RhAl6Ge2 (P-62m)

RhAl6Ge2 was derived from PtAl6Ge2 (P-62m) by replacing Pt by Rh.

How was it computed?
Structure relaxed by PBEsol in our DFT code. Relaxed separately: the machine-learned potential PET-OMAD-S and r2SCAN (our DFT code).

Computing times, on virtual CPUs of a shared AMD EPYC server
Method | k-points | One run
PBEsol (our DFT code) | 6×6×8 | 25 s on 1 CPU
r2SCAN (our DFT code) | 6×6×8 | 49 s on 1 CPU
OFR2 (VASP) | 6×6×8 | not given
HSE06 (our DFT code) | 6×6×8 | 89 s on 4 CPUs
HISS (our DFT code) | 6×6×8 | 69 s on 4 CPUs
PET-OMAD-S | n/a | under 1 s on 1 CPU
One run is the wall time to compute the 9-atom cell from scratch, at fixed geometry with those k-points, plus any analysis of its bands, orbitals and charges, which differs between methods.

PBEsol: This metal's shear constants change too much with the k-mesh or smearing to give. The resistivity is only the part that phonons cause in a perfect, ordered crystal, by the Boltzmann equation with harmonic phonons and no thermal expansion. In tests, half of 74 compounds measured 1.1 to 2 times r2SCAN's value, or 1.2 to 2.1 times PBEsol's, in part from their defects. A quarter measured more, carbides often several times as much, and a few about a third less than was computed. The mean over directions is the inverse of the mean conductivity, and is near a polycrystal's value.

What does the calculation predict?
Formation energy (eV/atom): PBEsol gives −0.289, PET-OMAD-S gives −0.263, r2SCAN gives −0.252
Volume per atom (Å³): PBEsol gives 16.32, PET-OMAD-S gives 16.36, r2SCAN gives 16.39
Resistivity from phonons at 300 K (mean over directions), in μΩ cm: PBEsol gives 14.0, r2SCAN gives 15.3
Bulk modulus (GPa): PBEsol gives 99, PET-OMAD-S gives 88

It has no band gap in PBEsol. It has none in HSE06 or HISS either.

What is known of its stability?
At 0 K, PBEsol finds no imaginary vibration in a supercell of 108 atoms.

Where are the atoms?
{"space_group": "P-62m (No. 189)", "abc_angstrom": [6.715, 6.715, 3.761], "angles": [90, 90, 120], "sites": [["Al", "3f", 0, 0.3816, 0], ["Al", "3g", 0, 0.7488, 0.5], ["Ge", "2d", 0.3333, 0.6667, 0.5], ["Rh", "1a", 0, 0, 0]]}